Relaxed structures: V3Sn

A uniaxial stress strained V3Sn along [110]. Positive strain is tensile. The atoms and the rest of the lattice relaxed, so that the only stress is the imposed one.

V3Sn (Pm-3n), relaxed in GAM (VASP):
{"group": "Pm-3n", "cell": {"a": 4.954}, "sites": [["Sn", "2a", 0, 0, 0], ["V", "6c", 0, 0.5, 0.25]]}

V3Sn (Pm-3n), -0.5% uniaxial strain along [110], relaxed in r2SCAN (our DFT code):
{"group": "Cccm", "cell": {"a": 6.944, "b": 7.009, "c": 4.936}, "sites": [["Sn", "4e", 0.25, 0.25, 0], ["V", "4b", 0, 0.5, 0.25], ["V", "8l", 0.1264, 0.1237, 0.5]]}

V3Sn (Pm-3n), -0.5% uniaxial strain along [110], relaxed in PBEsol (our DFT code):
{"group": "Cccm", "cell": {"a": 6.895, "b": 6.985, "c": 4.888}, "sites": [["Sn", "4e", 0.25, 0.25, 0], ["V", "4b", 0, 0.5, 0.25], ["V", "8l", 0.1267, 0.1218, 0.5]]}

V3Sn (Pm-3n), -0.5% uniaxial strain along [110], relaxed in r2SCAN+rVV10 (our DFT code):
{"group": "Cccm", "cell": {"a": 6.925, "b": 6.989, "c": 4.923}, "sites": [["Sn", "4e", 0.25, 0.25, 0], ["V", "4b", 0, 0.5, 0.25], ["V", "8l", 0.1264, 0.1238, 0.5]]}

V3Sn (Pm-3n), -0.5% uniaxial strain along [110], relaxed in HSE06 (our DFT code):
{"group": "Cccm", "cell": {"a": 6.909, "b": 6.98, "c": 4.91}, "sites": [["Sn", "4e", 0.25, 0.25, 0], ["V", "4b", 0, 0.5, 0.25], ["V", "8l", 0.1266, 0.1234, 0.5]]}

V3Sn (Pm-3n), -1% uniaxial strain along [110], relaxed in r2SCAN (our DFT code):
{"group": "Cccm", "cell": {"a": 6.91, "b": 7.039, "c": 4.937}, "sites": [["Sn", "4e", 0.25, 0.25, 0], ["V", "4b", 0, 0.5, 0.25], ["V", "8l", 0.1278, 0.1225, 0.5]]}

V3Sn (Pm-3n), -1% uniaxial strain along [110], relaxed in PBEsol (our DFT code):
{"group": "Cccm", "cell": {"a": 6.861, "b": 7.009, "c": 4.893}, "sites": [["Sn", "4e", 0.25, 0.25, 0], ["V", "4b", 0, 0.5, 0.25], ["V", "8l", 0.1284, 0.1211, 0.5]]}

V3Sn (Pm-3n), -1% uniaxial strain along [110], relaxed in r2SCAN+rVV10 (our DFT code):
{"group": "Cccm", "cell": {"a": 6.89, "b": 7.02, "c": 4.923}, "sites": [["Sn", "4e", 0.25, 0.25, 0], ["V", "4b", 0, 0.5, 0.25], ["V", "8l", 0.1278, 0.1225, 0.5]]}

V3Sn (Pm-3n), -1% uniaxial strain along [110], relaxed in HSE06 (our DFT code):
{"group": "Cccm", "cell": {"a": 6.875, "b": 7.009, "c": 4.911}, "sites": [["Sn", "4e", 0.25, 0.25, 0], ["V", "4b", 0, 0.5, 0.25], ["V", "8l", 0.1277, 0.1223, 0.5]]}

V3Sn (Pm-3n), -1.5% uniaxial strain along [110], relaxed in r2SCAN (our DFT code):
{"group": "Cccm", "cell": {"a": 6.875, "b": 7.066, "c": 4.94}, "sites": [["Sn", "4e", 0.25, 0.25, 0], ["V", "4b", 0, 0.5, 0.25], ["V", "8l", 0.1291, 0.1216, 0.5]]}

V3Sn (Pm-3n), -1.5% uniaxial strain along [110], relaxed in PBEsol (our DFT code):
{"group": "Cccm", "cell": {"a": 6.826, "b": 7.024, "c": 4.904}, "sites": [["Sn", "4e", 0.25, 0.25, 0], ["V", "4b", 0, 0.5, 0.25], ["V", "8l", 0.13, 0.1209, 0.5]]}

V3Sn (Pm-3n), -1.5% uniaxial strain along [110], relaxed in GAM (VASP):
{"group": "Cccm", "cell": {"a": 6.901, "b": 7.08, "c": 4.963}, "sites": [["Sn", "4e", 0.25, 0.25, 0], ["V", "4b", 0, 0.5, 0.25], ["V", "8l", 0.1291, 0.1221, 0.5]]}

V3Sn (Pm-3n), -1.5% uniaxial strain along [110], relaxed in r2SCAN+rVV10 (our DFT code):
{"group": "Cccm", "cell": {"a": 6.855, "b": 7.049, "c": 4.925}, "sites": [["Sn", "4e", 0.25, 0.25, 0], ["V", "4b", 0, 0.5, 0.25], ["V", "8l", 0.1292, 0.1215, 0.5]]}

V3Sn (Pm-3n), -1.5% uniaxial strain along [110], relaxed in HSE06 (our DFT code):
{"group": "Cccm", "cell": {"a": 6.84, "b": 7.036, "c": 4.913}, "sites": [["Sn", "4e", 0.25, 0.25, 0], ["V", "4b", 0, 0.5, 0.25], ["V", "8l", 0.1289, 0.1214, 0.5]]}

V3Sn (Pm-3n), -1.5% uniaxial strain along [110], other dimensions held, relaxed in r2SCAN (our DFT code):
{"group": "Cccm", "cell": {"a": 6.875, "b": 6.979, "c": 4.935}, "sites": [["Sn", "4e", 0.25, 0.25, 0], ["V", "4b", 0, 0.5, 0.25], ["V", "8l", 0.1279, 0.1238, 0.5]]}

V3Sn (Pm-3n), -1.5% uniaxial strain along [110], other dimensions held, relaxed in PBEsol (our DFT code):
{"group": "Cccm", "cell": {"a": 6.826, "b": 6.93, "c": 4.9}, "sites": [["Sn", "4e", 0.25, 0.25, 0], ["V", "4b", 0, 0.5, 0.25], ["V", "8l", 0.1288, 0.1239, 0.5]]}

V3Sn (Pm-3n), -1.5% uniaxial strain along [110], other dimensions held, relaxed in r2SCAN+rVV10 (our DFT code):
{"group": "Cccm", "cell": {"a": 6.855, "b": 6.96, "c": 4.921}, "sites": [["Sn", "4e", 0.25, 0.25, 0], ["V", "4b", 0, 0.5, 0.25], ["V", "8l", 0.128, 0.1239, 0.5]]}

V3Sn (Pm-3n), -1.5% uniaxial strain along [110], other dimensions held, relaxed in HSE06 (our DFT code):
{"group": "Cccm", "cell": {"a": 6.84, "b": 6.944, "c": 4.91}, "sites": [["Sn", "4e", 0.25, 0.25, 0], ["V", "4b", 0, 0.5, 0.25], ["V", "8l", 0.1276, 0.1233, 0.5]]}
